Magnetic moments of Ho2Hf3CrSb3 (P63/mcm)

The starting structure is that of Hf5ZnSb3 (P63/mcm), with the Hf on one of its sites replaced by Ho, and Zn replaced by Cr.

Method
VASP relaxed the atoms and the lattice in PBE, with PBE PAW potentials (Cr_pv, Sb, Ho_3, Hf_pv), a 520 eV cutoff, Gaussian smearing of 0.1 eV and 4×4×5 k-points along the computed cell's own vectors. The spins are collinear and spin–orbit coupling is left out, so no moment has an orbital part. An atom's moment is the part within a sphere round it, so the atoms' moments needn't add up to the cell's.

Computing times, on virtual CPUs of a shared Intel Xeon server
Method | k-points | Work | Runs | Total CPU time
PBE (VASP) | 4×4×5 | 1 cell of 18 atoms, relaxed | 4 | 2.7 h
A total includes any relaxation, mostly from another method's geometry, and further runs for band edges, spin states, other properties or references, whose cells and meshes can differ.

A machine-learned potential finds that the relaxed structure, once disturbed, distorts and gains about 46 meV per atom or more. The 4f electrons of Ho are frozen in the core, as in Ho³⁺, so no computed moment includes theirs. By Hund's rules the free ion has 10 μB, from spin and orbit together, and a crystal's field can lower that. The PBE formation energy is against the pure elements, each relaxed by the same method, and has no fitted corrections. In a test on known compounds, such values lay typically 0.05 eV per atom from measured enthalpies, and over 0.18 in one case of ten. It doesn't show whether the crystal is stable against other compounds.

Results
Net spin moment of the 18-atom cell, without the 4f electrons of Ho: PBE gives 0.00 μB
Formation energy: PBE gives −0.365 eV/atom
Volume: PBE gives 22.21 Å³ per atom

In PBE the state given has no atom with a moment of 0.1 μB or more, and no gap or one of under 0.1 eV. Its spins started with sizes of 3 μB on Cr. The crystal was first relaxed from a start with parallel spins, and one other pattern of signs was then tried at that geometry. That ended with much the same moments as the first. An order that wasn't tried may lie lower. The relaxation kept the symmetry of the atoms and their starting spins. Any distortions of under 0.02 Å were then averaged out.

Structure
The crystal is hexagonal (P63/mcm). Its 18-atom cell in fractional coordinates:
a, b, c = 8.807, 8.807, 5.952 Å; α, β, γ = 90°, 90°, 120°
Cr 0 0 0
Cr 0 0 0.5
Sb 0.387 0 0.75
Sb 0.387 0.387 0.25
Sb 0 0.613 0.25
Sb 0 0.387 0.75
Sb 0.613 0.613 0.75
Sb 0.613 0 0.25
Ho 0.3333 0.6667 0.5
Ho 0.6667 0.3333 0
Ho 0.6667 0.3333 0.5
Ho 0.3333 0.6667 0
Hf 0.7529 0.7529 0.25
Hf 0.7529 0 0.75
Hf 0 0.2471 0.25
Hf 0 0.7529 0.75
Hf 0.2471 0.2471 0.75
Hf 0.2471 0 0.25

Spin moments in μB, without the 4f electrons of Ho, in the same order of atoms:
PBE: 0.00 0.00 0.00 0.00 0.00 0.00 0.00 0.00 0.00 0.00 0.00 0.00 0.00 0.00 0.00 0.00 0.00 0.00